Computed properties of LaY4N5 (R-3m)

The starting structure is that of YN (Fm-3m), with 1/5 of the Y replaced by La in one ordered arrangement.

How was it computed?
The geometry is from PBE (420 eV cutoff) under symmetry constraints. Single-point runs followed with the hybrid HSE06. Values from the machine-learned potential PET-MAD-S 1.6 follow a separate relaxation.

Computing times, on virtual CPUs of a shared Intel Xeon (Granite Rapids) server
Method | k-points | One run
PBE | 8×8×8 | 79 s on 1 CPU
r2SCAN | 8×8×8 | 44 s on 1 CPU
HSE06 | 5×5×5 | 1.8 min on 4 CPUs
PET-MAD-S 1.6 | n/a | under 1 s on 1 CPU
One run is the wall time to compute the 10-atom cell from scratch, at fixed geometry with those k-points, plus any analysis of its bands, orbitals and charges, which differs between methods.

The HSE06 k-mesh misses a band edge, which was reached by a step of 0.46 eV along the PBE bands.

What does the calculation predict?
Property | Method and value
Band gap (eV) | PBE gives 0.21, HSE06 gives 0.97
Formation energy (eV/atom) | PBE gives −1.587, PET-MAD-S 1.6 gives −1.913
Volume per atom (Å³) | PBE gives 15.50, PET-MAD-S 1.6 gives 15.40
Bulk modulus (GPa) | PBE gives 150, PET-MAD-S 1.6 gives 145

What is known of its stability?
At 0 K, PBE finds a vibration that is very soft or unstable, though r2SCAN in a DFT program finds no imaginary vibration at the zone centre.

Where are the atoms?
The crystal is trigonal (R-3m). Its primitive cell in JSON:
{"lattice_angstrom": [[1.76, -3.0484, 0.0], [3.52, 0.0, 0.0], [-1.76, 1.0161, 14.4434]], "species": ["N", "N", "N", "N", "N", "Y", "Y", "Y", "Y", "La"], "fractional": [[0.7965, 0.7965, 0.3894], [0.2035, 0.2035, 0.6106], [0.6018, 0.6018, 0.8053], [0.0, 0.0, 0.0], [0.3982, 0.3982, 0.1947], [0.6991, 0.6991, 0.0974], [0.0973, 0.0973, 0.292], [0.9027, 0.9027, 0.708], [0.3009, 0.3009, 0.9026], [0.5, 0.5, 0.5]]}